Relaxed structures: Cs2SrSn2Se4

Films of Cs2SrSn2Se4 with (010) faces were cut to different thicknesses. Each has the bulk's composition, and bare surfaces. Indices refer to the conventional cell of the ordered crystal (C2/m). The in-plane lattice was held at the bulk's, and all atoms relaxed.

Cs2SrSn2Se4 (C2/m), relaxed in SG4 (VASP):
{"group": "C2/m", "cell": {"a": 18.06, "b": 4.222, "c": 9.029, "beta": 117.29}, "sites": [["Cs", "4i", 0.1193, 0, 0.5479], ["Se", "4i", 0.0437, 0.5, 0.7976], ["Se", "4i", 0.187, 0, 0.238], ["Sn", "4i", 0.1955, 0.5, 0.0447], ["Sr", "2a", 0, 0, 0]]}

The (010) surface of Cs2SrSn2Se4 (C2/m), 4.2 Å film, relaxed in HSE06 (our DFT code):
18
Lattice="16.4517 0.0185 0 -0.3489 9.1514 0 0 0 15.1127" pbc="T T F"
Cs 14.012 3.455 5.643
Cs 2.091 5.715 5.643
Se 1.154 2.244 5.696
Se 14.948 6.926 5.696
Sn 3.363 1.335 6.599
Sn 12.74 7.835 6.599
Se 10.808 3.887 7.089
Se 5.295 5.283 7.089
Sr 0 0 7.261
Sr 8.051 4.585 7.852
Se 13.695 0.717 8.023
Se 2.408 8.453 8.023
Sn 4.688 3.25 8.514
Sn 11.415 5.92 8.514
Se 6.897 2.341 9.416
Se 9.206 6.829 9.416
Cs 10.491 1.148 9.469
Cs 5.612 8.022 9.469

The (010) surface of Cs2SrSn2Se4 (C2/m), 4.2 Å film, relaxed in PBEsol (our DFT code):
18
Lattice="16.0475 -0.0024 0 -0.352 8.9941 0 0 0 15.1127" pbc="T T F"
Cs 13.676 3.361 5.603
Cs 2.019 5.631 5.603
Se 1.112 2.211 5.653
Se 14.584 6.781 5.653
Sn 3.324 1.308 6.577
Sn 12.372 7.683 6.577
Se 10.573 3.761 7.116
Se 5.123 5.231 7.116
Sr 0 0 7.242
Sr 7.848 4.496 7.871
Se 13.322 0.733 7.997
Se 2.373 8.259 7.997
Sn 4.524 3.188 8.536
Sn 11.172 5.804 8.536
Cs 10.219 1.132 9.51
Se 6.736 2.285 9.46
Se 8.96 6.706 9.46
Cs 5.477 7.859 9.51

The (010) surface of Cs2SrSn2Se4 (C2/m), 4.2 Å film, relaxed in r2SCAN (our DFT code):
18
Lattice="16.3337 0.0223 0 -0.3443 9.1518 0 0 0 15.1127" pbc="T T F"
Cs 13.929 3.439 5.593
Cs 2.061 5.735 5.593
Se 1.143 2.246 5.703
Se 14.846 6.928 5.703
Sn 3.364 1.333 6.597
Sn 12.625 7.841 6.597
Se 10.759 3.878 7.093
Se 5.231 5.296 7.093
Sr 0 0 7.28
Sr 7.995 4.587 7.833
Se 13.57 0.732 8.019
Se 2.42 8.442 8.019
Sn 4.63 3.254 8.516
Sn 11.359 5.92 8.516
Se 6.852 2.341 9.41
Se 9.138 6.833 9.41
Cs 10.4 1.17 9.519
Cs 5.59 8.004 9.519

The (010) surface of Cs2SrSn2Se4 (C2/m), 4.2 Å film, relaxed in SG4 (VASP):
18
Lattice="16.0782 -0.0641 0 -0.3868 9.017 0 0 0 15.1127" pbc="T T F"
Se 1.141 2.198 5.609
Cs 13.67 3.312 5.586
Cs 2.021 5.641 5.586
Se 14.55 6.755 5.609
Sn 3.333 1.299 6.575
Sn 12.358 7.654 6.575
Se 10.563 3.738 7.113
Se 5.129 5.215 7.113
Sr 0 0 7.204
Sr 7.846 4.476 7.908
Se 13.361 0.674 7.999
Se 2.33 8.279 7.999
Sn 4.512 3.178 8.537
Sn 11.179 5.775 8.537
Cs 10.253 1.101 9.527
Se 6.705 2.278 9.503
Se 8.986 6.675 9.503
Cs 5.438 7.852 9.527

The (010) surface of Cs2SrSn2Se4 (C2/m), 6.3 Å film, relaxed in HSE06 (our DFT code):
27
Lattice="16.4517 0.0185 0 -0.3489 9.1514 0 0 0 17.2253" pbc="T T F"
Cs 10.512 0.8 6.509
Se 10.972 4.243 6.502
Se 5.131 4.927 6.502
Cs 5.591 8.37 6.509
Se 0.737 2.313 6.618
Se 15.366 6.857 6.618
Sn 3.088 1.594 6.699
Sr 8.051 4.585 6.722
Sn 13.015 7.576 6.699
Sr 0 0 8.613
Se 13.358 0.401 8.613
Se 7.399 2.259 8.613
Sn 4.965 3.405 8.613
Cs 14.401 3.874 8.613
Cs 1.702 5.296 8.613
Sn 11.138 5.765 8.613
Se 8.704 6.91 8.613
Se 2.745 8.769 8.613
Sn 3.088 1.594 10.526
Sr 8.051 4.585 10.503
Sn 13.015 7.576 10.526
Se 0.737 2.313 10.607
Se 15.366 6.857 10.607
Cs 10.512 0.8 10.716
Se 10.972 4.243 10.724
Se 5.131 4.927 10.724
Cs 5.591 8.37 10.716

The (010) surface of Cs2SrSn2Se4 (C2/m), 6.3 Å film, relaxed in PBEsol (our DFT code):
27
Lattice="16.0475 -0.0024 0 -0.352 8.9941 0 0 0 17.2253" pbc="T T F"
Se 10.746 4.157 6.493
Se 4.949 4.834 6.493
Cs 10.214 0.765 6.556
Se 0.676 2.306 6.65
Se 15.02 6.686 6.65
Cs 5.482 8.227 6.556
Sn 3.028 1.571 6.698
Sr 7.848 4.496 6.728
Sn 12.668 7.42 6.698
Sr 0 0 8.613
Se 13 0.41 8.613
Se 7.268 2.184 8.613
Sn 4.819 3.312 8.613
Cs 14.026 3.796 8.613
Cs 1.67 5.196 8.613
Sn 10.876 5.679 8.613
Se 8.427 6.808 8.613
Se 2.696 8.582 8.613
Sn 3.028 1.571 10.527
Sr 7.848 4.496 10.498
Sn 12.668 7.42 10.527
Se 0.676 2.306 10.576
Se 15.02 6.686 10.576
Cs 10.214 0.765 10.67
Se 10.746 4.157 10.732
Se 4.949 4.834 10.732
Cs 5.482 8.227 10.67

The (010) surface of Cs2SrSn2Se4 (C2/m), 6.3 Å film, relaxed in r2SCAN (our DFT code):
27
Lattice="16.3337 0.0223 0 -0.3443 9.1518 0 0 0 17.2253" pbc="T T F"
Cs 10.384 0.79 6.531
Se 10.919 4.234 6.512
Se 5.07 4.94 6.512
Cs 5.605 8.384 6.531
Se 0.717 2.315 6.617
Se 15.272 6.859 6.617
Sn 3.069 1.585 6.685
Sr 7.995 4.587 6.717
Sn 12.921 7.589 6.685
Sr 0 0 8.613
Se 13.25 0.412 8.613
Se 7.363 2.252 8.613
Sn 4.907 3.39 8.613
Cs 14.294 3.873 8.613
Cs 1.696 5.301 8.613
Sn 11.082 5.784 8.613
Se 8.626 6.923 8.613
Se 2.74 8.762 8.613
Sn 3.069 1.585 10.541
Sr 7.995 4.587 10.508
Sn 12.921 7.589 10.541
Se 0.717 2.315 10.608
Se 15.272 6.859 10.608
Cs 10.384 0.79 10.694
Se 10.919 4.234 10.713
Se 5.07 4.94 10.713
Cs 5.605 8.384 10.694

The (010) surface of Cs2SrSn2Se4 (C2/m), 6.3 Å film, relaxed in SG4 (VASP):
27
Lattice="16.0782 -0.0641 0 -0.3868 9.017 0 0 0 17.2253" pbc="T T F"
Cs 10.263 0.727 6.525
Se 10.749 4.136 6.488
Se 4.942 4.816 6.488
Cs 5.428 8.226 6.525
Se 0.679 2.306 6.643
Se 15.012 6.647 6.643
Sn 3.033 1.577 6.711
Sr 7.846 4.476 6.73
Sn 12.658 7.376 6.711
Sr 0 0 8.613
Se 13.028 0.352 8.613
Se 7.256 2.162 8.613
Sn 4.822 3.302 8.613
Cs 14.031 3.762 8.613
Cs 1.66 5.191 8.613
Sn 10.87 5.651 8.613
Se 8.435 6.791 8.613
Se 2.664 8.6 8.613
Sn 3.033 1.577 10.514
Sr 7.846 4.476 10.495
Sn 12.658 7.376 10.514
Se 0.679 2.306 10.583
Se 15.012 6.647 10.583
Cs 10.263 0.727 10.701
Se 10.749 4.136 10.737
Se 4.942 4.816 10.737
Cs 5.428 8.226 10.701

The (010) surface of Cs2SrSn2Se4 (C2/m), 8.5 Å film, relaxed in HSE06 (our DFT code):
36
Lattice="16.4517 0.0185 0 -0.3489 9.1514 0 0 0 19.338" pbc="T T F"
Se 11.018 4.161 5.658
Sr 8.051 4.585 5.685
Se 5.085 5.009 5.658
Cs 14.179 3.515 6.913
Cs 1.924 5.655 6.913
Sn 2.98 1.092 7.174
Sn 13.123 8.078 7.174
Se 0.805 2.311 7.516
Se 15.298 6.859 7.516
Cs 10.43 1.047 7.603
Se 7.396 2.442 7.638
Sn 4.982 3.328 7.615
Sn 11.12 5.842 7.615
Se 8.706 6.727 7.638
Cs 5.673 8.123 7.603
Sr 0 0 9.433
Se 13.338 0.365 9.579
Se 2.764 8.805 9.579
Se 11.165 4.238 9.759
Se 4.938 4.932 9.759
Sr 8.051 4.585 9.905
Sn 3.069 1.257 11.723
Se 0.655 2.142 11.7
Cs 14.073 3.557 11.735
Cs 2.03 5.613 11.735
Se 15.448 7.027 11.7
Sn 13.034 7.913 11.723
Se 7.246 2.274 11.822
Se 8.857 6.896 11.822
Sn 5.071 3.493 12.164
Sn 11.032 5.677 12.164
Cs 10.324 1.088 12.425
Cs 5.779 8.081 12.425
Sr 0 0 13.653
Se 13.485 0.443 13.68
Se 2.617 8.727 13.68

The (010) surface of Cs2SrSn2Se4 (C2/m), 8.5 Å film, relaxed in PBEsol (our DFT code):
36
Lattice="16.0475 -0.0024 0 -0.352 8.9941 0 0 0 19.338" pbc="T T F"
Se 10.8 4.03 5.549
Sr 7.848 4.496 5.467
Se 4.896 4.962 5.549
Cs 13.749 3.337 7.169
Cs 1.946 5.655 7.169
Sn 2.782 1.043 7.318
Sn 12.914 7.949 7.318
Se 7.256 2.378 7.411
Se 8.44 6.614 7.411
Sn 4.836 3.253 7.48
Sn 10.859 5.739 7.48
Cs 10.206 0.969 7.567
Cs 5.49 8.023 7.567
Se 0.77 2.417 7.944
Se 14.926 6.575 7.944
Se 10.922 4.105 9.628
Sr 7.848 4.496 9.638
Se 4.773 4.887 9.628
Sr 0 0 9.7
Se 12.973 0.389 9.71
Se 2.723 8.603 9.71
Se 7.078 2.079 11.394
Se 8.618 6.913 11.394
Cs 13.69 3.525 11.771
Cs 2.006 5.467 11.771
Sn 3.012 1.243 11.858
Se 0.592 2.118 11.927
Se 15.104 6.873 11.927
Sn 12.684 7.749 11.858
Sn 5.066 3.453 12.02
Sn 10.63 5.538 12.02
Cs 10.146 1.157 12.169
Cs 5.55 7.835 12.169
Se 13.096 0.463 13.789
Se 2.6 8.528 13.789
Sr 0 0 13.871

The (010) surface of Cs2SrSn2Se4 (C2/m), 8.5 Å film, relaxed in r2SCAN (our DFT code):
36
Lattice="16.3337 0.0223 0 -0.3443 9.1518 0 0 0 19.338" pbc="T T F"
Se 10.974 4.178 5.584
Sr 7.995 4.587 5.56
Se 5.015 4.996 5.584
Cs 14.012 3.465 7.127
Cs 1.978 5.709 7.127
Sn 2.899 1.075 7.226
Sn 13.09 8.099 7.226
Cs 10.38 1.035 7.547
Se 7.363 2.44 7.523
Sn 4.94 3.309 7.539
Sn 11.049 5.865 7.539
Se 8.626 6.734 7.523
Cs 5.609 8.139 7.547
Se 0.79 2.36 7.693
Se 15.199 6.814 7.693
Sr 0 0 9.559
Se 13.223 0.381 9.649
Se 2.766 8.793 9.649
Se 11.105 4.228 9.689
Se 4.884 4.946 9.689
Sr 7.995 4.587 9.779
Se 7.204 2.227 11.645
Se 8.785 6.947 11.645
Sn 3.055 1.278 11.799
Se 0.631 2.147 11.815
Cs 13.948 3.574 11.791
Cs 2.041 5.6 11.791
Se 15.358 7.027 11.815
Sn 12.935 7.896 11.799
Sn 5.095 3.512 12.112
Sn 10.894 5.662 12.112
Cs 10.317 1.144 12.211
Cs 5.673 8.03 12.211
Sr 0 0 13.778
Se 13.354 0.431 13.754
Se 2.635 8.743 13.754

The (010) surface of Cs2SrSn2Se4 (C2/m), 8.5 Å film, relaxed in SG4 (VASP):
36
Lattice="16.0782 -0.0641 0 -0.3868 9.017 0 0 0 19.338" pbc="T T F"
Se 10.801 4.07 5.579
Sr 7.846 4.476 5.583
Se 4.89 4.883 5.579
Sn 2.818 0.987 7.245
Cs 13.765 3.4 7.204
Cs 1.926 5.553 7.204
Sn 12.874 7.966 7.245
Cs 10.247 0.988 7.48
Se 7.253 2.336 7.527
Sn 4.834 3.209 7.542
Sn 10.857 5.744 7.542
Se 8.438 6.617 7.527
Cs 5.445 7.965 7.48
Se 0.724 2.299 7.703
Se 14.968 6.654 7.703
Sr 0 0 9.599
Se 12.998 0.327 9.671
Se 10.925 4.086 9.667
Sr 7.846 4.476 9.739
Se 4.766 4.867 9.667
Se 2.693 8.626 9.671
Se 7.122 2.178 11.635
Se 8.569 6.775 11.635
Sn 3.012 1.267 11.796
Se 0.593 2.141 11.811
Se 15.099 6.812 11.811
Sn 12.68 7.686 11.796
Cs 13.677 3.424 11.858
Cs 2.014 5.529 11.858
Cs 10.159 1.012 12.134
Sn 5.028 3.49 12.093
Sn 10.663 5.463 12.093
Cs 5.533 7.941 12.134
Sr 0 0 13.755
Se 13.123 0.342 13.759
Se 2.569 8.611 13.759

The (010) surface of Cs2SrSn2Se4 (C2/m), 8.5 Å film, relaxed in r2SCAN+D3(BJ)-ATM (our DFT code):
36
Lattice="16.178 0.0023 0 -0.3521 9.1018 0 0 0 19.338" pbc="T T F"
Sr 7.913 4.552 5.432
Se 10.895 4.127 5.529
Se 4.931 4.977 5.529
Cs 13.867 3.329 7.127
Cs 1.959 5.775 7.127
Sn 2.809 1.072 7.304
Sn 13.016 8.032 7.304
Se 7.3 2.419 7.394
Se 8.526 6.685 7.394
Sn 4.877 3.276 7.466
Sn 10.949 5.829 7.466
Cs 10.276 0.977 7.598
Cs 5.549 8.127 7.598
Se 0.808 2.454 7.941
Se 15.018 6.65 7.941
Se 11.014 4.199 9.613
Sr 7.913 4.552 9.644
Se 4.812 4.905 9.613
Sr 0 0 9.693
Se 13.077 0.355 9.725
Se 2.749 8.749 9.725
Se 7.105 2.098 11.397
Se 8.721 7.006 11.397
Cs 13.815 3.577 11.74
Cs 2.011 5.527 11.74
Sn 3.036 1.277 11.872
Se 0.613 2.133 11.944
Se 15.213 6.971 11.944
Sn 12.789 7.828 11.872
Sn 5.104 3.48 12.034
Sn 10.722 5.624 12.034
Cs 10.224 1.226 12.211
Cs 5.602 7.879 12.211
Se 13.196 0.427 13.809
Se 2.63 8.677 13.809
Sr 0 0 13.906
